Relaxed structures: CoNiSi4

A uniaxial stress strained CoNiSi4 along [0001]. Positive strain is tensile. Indices refer to the conventional cell of the ordered crystal (R-3m). On the cubic axes of the simpler crystal in which Co and Ni aren't told apart, [0001] is of the type <111>. The atoms and the rest of the lattice relaxed, so that the only stress is the imposed one.

CoNiSi4 (R-3m), relaxed in PBE:
{"group": "R-3m", "cell": {"a": 3.803, "c": 37.411}, "sites": [["Co", "6c", 0, 0, 0.1247], ["Ni", "6c", 0, 0, 0.3746], ["Si", "6c", 0, 0, 0.0641], ["Si", "6c", 0, 0, 0.1869], ["Si", "6c", 0, 0, 0.3121], ["Si", "6c", 0, 0, 0.4392]]}

CoNiSi4 (R-3m), -0.8% uniaxial strain along [0001], relaxed in PBE:
{"group": "R-3m", "cell": {"a": 3.811, "c": 37.108}, "sites": [["Co", "6c", 0, 0, 0.1247], ["Ni", "6c", 0, 0, 0.3746], ["Si", "6c", 0, 0, 0.0639], ["Si", "6c", 0, 0, 0.1871], ["Si", "6c", 0, 0, 0.3118], ["Si", "6c", 0, 0, 0.4394]]}

CoNiSi4 (R-3m), -1.6% uniaxial strain along [0001], relaxed in PBE:
{"group": "R-3m", "cell": {"a": 3.818, "c": 36.809}, "sites": [["Co", "6c", 0, 0, 0.3753], ["Ni", "6c", 0, 0, 0.1253], ["Si", "6c", 0, 0, 0.0604], ["Si", "6c", 0, 0, 0.1883], ["Si", "6c", 0, 0, 0.3127], ["Si", "6c", 0, 0, 0.4363]]}

CoNiSi4 (R-3m), -2.4% uniaxial strain along [0001], relaxed in PBE:
{"group": "R-3m", "cell": {"a": 3.826, "c": 36.509}, "sites": [["Co", "6c", 0, 0, 0.1247], ["Ni", "6c", 0, 0, 0.3747], ["Si", "6c", 0, 0, 0.0635], ["Si", "6c", 0, 0, 0.1876], ["Si", "6c", 0, 0, 0.3115], ["Si", "6c", 0, 0, 0.4398]]}

CoNiSi4 (R-3m), -2.4% uniaxial strain along [0001], other dimensions held, relaxed in PBE:
{"group": "R-3m", "cell": {"a": 3.803, "c": 36.509}, "sites": [["Co", "6c", 0, 0, 0.1247], ["Ni", "6c", 0, 0, 0.3747], ["Si", "6c", 0, 0, 0.0636], ["Si", "6c", 0, 0, 0.1875], ["Si", "6c", 0, 0, 0.3116], ["Si", "6c", 0, 0, 0.4397]]}
